Relaxed structures: ZnBr2

Films of ZnBr2 with (110) faces were cut to different thicknesses. Each has the bulk's composition, and bare surfaces. The in-plane lattice was held at the bulk's, and all atoms relaxed.

ZnBr2 (I-42d), relaxed in r2SCAN (VASP):
{"group": "I-42d", "cell": {"a": 5.806, "c": 10.686}, "sites": [["Br", "8d", 0.242, 0.75, 0.125], ["Zn", "4a", 0, 0, 0]]}

ZnBr2 (I-42d), relaxed in PBEsol (GPAW):
{"group": "I-42d", "cell": {"a": 5.778, "c": 10.535}, "sites": [["Br", "8d", 0.2445, 0.75, 0.125], ["Zn", "4a", 0, 0, 0]]}

ZnBr2 (I-42d), relaxed in HSE06 (VASP):
{"group": "I-42d", "cell": {"a": 6.055, "c": 10.596}, "sites": [["Br", "8d", 0.2262, 0.75, 0.125], ["Zn", "4a", 0, 0, 0]]}

The (110) surface of ZnBr2 (I-42d), 6.1 Å film, relaxed in r2SCAN (VASP):
9
Lattice="6.7381 -0.0366 0 -1.7106 6.5174 0 0 0 17.1313" pbc="T T F"
Br -0.268 5.735 6.295
Br 3.715 2.584 6.578
Zn 5.733 3.733 7.097
Br 0.284 2.286 8.451
Zn 2.472 3.273 8.566
Br 2.884 5.637 8.68
Zn 2.837 -0.001 10.034
Br 3.448 2.24 10.554
Br -0.594 5.315 10.836

The (110) surface of ZnBr2 (I-42d), 6.1 Å film, relaxed in PBEsol (GPAW):
9
Lattice="6.6664 -0.0002 0 -1.6575 6.457 0 0 0 17.1313" pbc="T T F"
Br -0.266 5.713 6.313
Br 3.7 2.558 6.581
Zn 5.698 3.735 7.106
Br 0.296 2.266 8.483
Zn 2.477 3.25 8.566
Br 2.887 5.607 8.649
Zn 2.808 0.009 10.026
Br 3.451 2.237 10.55
Br -0.591 5.294 10.818

The (110) surface of ZnBr2 (I-42d), 6.1 Å film, relaxed in HSE06 (VASP):
9
Lattice="6.8103 0.1355 0 -1.5618 6.6302 0 0 0 17.1313" pbc="T T F"
Br -0.217 5.698 5.914
Br 3.82 2.758 6.553
Zn 5.894 3.914 6.86
Br 0.364 2.458 8.408
Zn 2.581 3.416 8.566
Br 2.958 5.802 8.724
Zn 2.923 0.083 10.271
Br 3.526 2.38 10.579
Br -0.325 5.559 11.218

The (110) surface of ZnBr2 (I-42d), 8.2 Å film, relaxed in r2SCAN (VASP):
12
Lattice="6.7381 -0.0366 0 -1.7106 6.5174 0 0 0 19.1744" pbc="T T F"
Br -0.4 5.583 6.037
Br 3.631 2.467 6.558
Zn 5.682 3.614 6.967
Br 0.199 2.295 8.491
Zn 2.45 3.167 8.564
Br 2.666 5.576 8.607
Br 3.521 2.317 10.567
Zn 1.595 6.426 10.611
Br -0.656 5.553 10.683
Zn 6.537 0.356 12.207
Br 2.775 5.725 12.616
Br 0.455 2.324 13.137

The (110) surface of ZnBr2 (I-42d), 8.2 Å film, relaxed in PBEsol (GPAW):
12
Lattice="6.6664 -0.0002 0 -1.6575 6.457 0 0 0 19.1744" pbc="T T F"
Br -0.348 5.516 5.997
Br 3.601 2.45 6.578
Zn 5.638 3.615 6.963
Br 0.203 2.284 8.516
Zn 2.439 3.169 8.576
Br 2.664 5.566 8.589
Br 3.492 2.337 10.586
Zn 1.611 6.397 10.598
Br -0.626 5.512 10.658
Zn 6.467 0.386 12.212
Br 2.772 5.678 12.596
Br 0.481 2.288 13.177

The (110) surface of ZnBr2 (I-42d), 8.2 Å film, relaxed in HSE06 (VASP):
12
Lattice="6.8103 0.1355 0 -1.5618 6.6302 0 0 0 19.1744" pbc="T T F"
Br -0.201 5.499 5.619
Br 3.746 2.712 6.483
Zn 5.855 3.823 6.717
Br 0.289 2.441 8.363
Zn 2.534 3.359 8.502
Br 2.741 5.778 8.628
Br 3.522 2.462 10.546
Zn 1.753 6.674 10.673
Br -0.492 5.756 10.812
Zn 6.635 0.508 12.458
Br 2.965 6.027 12.692
Br 0.58 2.184 13.555

The (110) surface of ZnBr2 (I-42d), 10.2 Å film, relaxed in r2SCAN (VASP):
15
Lattice="6.7381 -0.0366 0 -1.7106 6.5174 0 0 0 21.2174" pbc="T T F"
Br -0.384 5.67 6.05
Br 3.679 2.51 6.582
Zn 5.712 3.696 6.978
Br 0.235 2.374 8.495
Zn 2.489 3.22 8.579
Br 2.738 5.627 8.595
Br 3.563 2.37 10.59
Br -0.607 5.718 10.627
Zn 1.7 6.467 10.609
Zn 0.014 0.029 12.638
Br 2.772 5.671 12.622
Br 0.273 2.423 12.723
Zn 5.381 3.27 14.24
Br -0.713 5.571 14.636
Br 3.664 2.166 15.167

The (110) surface of ZnBr2 (I-42d), 10.2 Å film, relaxed in PBEsol (GPAW):
15
Lattice="6.6664 -0.0002 0 -1.6575 6.457 0 0 0 21.2174" pbc="T T F"
Br -0.333 5.594 6.015
Br 3.644 2.494 6.584
Zn 5.672 3.679 6.968
Br 0.236 2.343 8.513
Zn 2.473 3.214 8.576
Br 2.725 5.609 8.588
Br 3.532 2.385 10.592
Br -0.585 5.671 10.626
Zn 1.706 6.433 10.609
Zn 0.006 0.034 12.641
Br 2.758 5.651 12.629
Br 0.294 2.417 12.704
Zn 5.36 3.276 14.249
Br -0.663 5.536 14.633
Br 3.67 2.16 15.202
